Computed properties of In6GaAlN8 (P3m1)

The starting structure is that of In3GaN4 (P6_3mc), with half of the Ga replaced by Al in one ordered arrangement.

The geometry is from LDA (VASP, 520 eV cutoff) under symmetry constraints. Single-point runs followed with the hybrid HSE06@PBE (GPAW). Values from the machine-learned potential MACE-MPA-0 follow a separate relaxation.

Computing times, on virtual CPUs of a shared server
Method | k-points | One run
LDA (VASP) | 5×5×5 | not given
HSE06@PBE (GPAW) | 3×3×3 | 5.3 min on 6 CPUs
MACE-MPA-0 | n/a | under 1 s on 1 CPU
One run is the wall time to compute the 16-atom cell from scratch, at fixed geometry with those k-points, plus any analysis of its bands, orbitals and charges, which differs between methods.

Property | Method and value
Band gap (eV) | LDA gives 0.45, HSE06@PBE gives 1.42
Formation energy (eV/atom) | LDA gives −0.447, MACE-MPA-0 gives −0.209
Volume per atom (Å³) | LDA gives 13.87, MACE-MPA-0 gives 14.72
Bulk modulus (GPa) | MACE-MPA-0 gives 129
Harmonic-mean electron mass (m_e) | LDA gives 0.064
Harmonic-mean hole mass (m_e) | LDA gives 0.19

In LDA the gap is direct; the valence edge is mainly N p; the conduction edge is mainly N s and In s. The tight-binding model GFN1-xTB disagrees on the bulk modulus, giving 82 GPa.

At 0 K, MACE-MPA-0 finds no imaginary vibration at the zone centre.

{"space_group": "P3m1 (No. 156)", "abc_angstrom": [6.809, 6.809, 5.526], "angles": [90, 90, 120], "sites": [["N", "3d", 0.3134, 0.1567, 0.8865], ["N", "1b", 0.3333, 0.6667, 0.8391], ["N", "1a", 0, 0, 0.3468], ["N", "3d", 0.027, 0.5135, 0.3883], ["Al", "1b", 0.3333, 0.6667, 0.4997], ["Ga", "1a", 0, 0, 0.999], ["In", "3d", 0.3287, 0.1644, 0.4979], ["In", "3d", 0.0074, 0.5037, 0.9991]]}

Al has 4 N at 1.88 to 1.91 Å; In has 4 N at 2.11 to 2.15 Å; Ga has 4 N at 1.92 to 1.95 Å.